Monoclinic Re4Se3Te5 from first principles

Re4Se3Te5 was built from Mo4Se3Te5 (Pm; itself made from MoTe2 by substitution) by replacing Mo by Re.

Method
rev-vdW-DF2: plane-wave DFT (VASP), gave the structure

Computing times, on virtual CPUs of a shared server
Method | k-points | One run
rev-vdW-DF2 (VASP) | 5×9×2 | not given
r2SCAN (GPAW) | 5×9×2 | 4.2 min on 8 CPUs
One run is the wall time to compute the 12-atom cell from scratch, at fixed geometry with those k-points, plus any analysis of its bands, orbitals and charges, which differs between methods.

A machine-learned potential finds that this structure, once disturbed, distorts and gains at least 22 meV per atom. The density of states is a broadened average over interpolated bands, and can be 20% or more from the value at the Fermi level itself.

Structure
data_Re4Se3Te5
_symmetry_space_group_name_H-M 'Pm'
_symmetry_Int_Tables_number 6
_cell_length_a 6.158
_cell_length_b 3.272
_cell_length_c 14.013
_cell_angle_alpha 90
_cell_angle_beta 91.3
_cell_angle_gamma 90
loop_
_atom_site_label
_atom_site_fract_x
_atom_site_fract_y
_atom_site_fract_z
Se1 0.8432 0.5 0.6183
Se2 0.6454 0 0.1148
Se3 0.1325 0.5 0.1431
Re1 0.7665 0.5 0.2418
Re2 0.7372 0 0.7469
Re3 0.371 0 0.243
Re4 0.1225 0.5 0.7486
Te1 0.6498 0 0.3906
Te2 0.8627 0.5 0.8974
Te3 0.3577 0 0.6339
Te4 0.1377 0.5 0.3598
Te5 0.374 0 0.8617

Properties
Property | rev-vdW-DF2
Formation energy (eV/atom) | 0.009
Volume per atom (Å³) | 23.52
Density of states within 0.4 eV of E_F (states/eV per atom) | 0.32

It has no band gap in rev-vdW-DF2, and the states at the Fermi level are mainly Re d.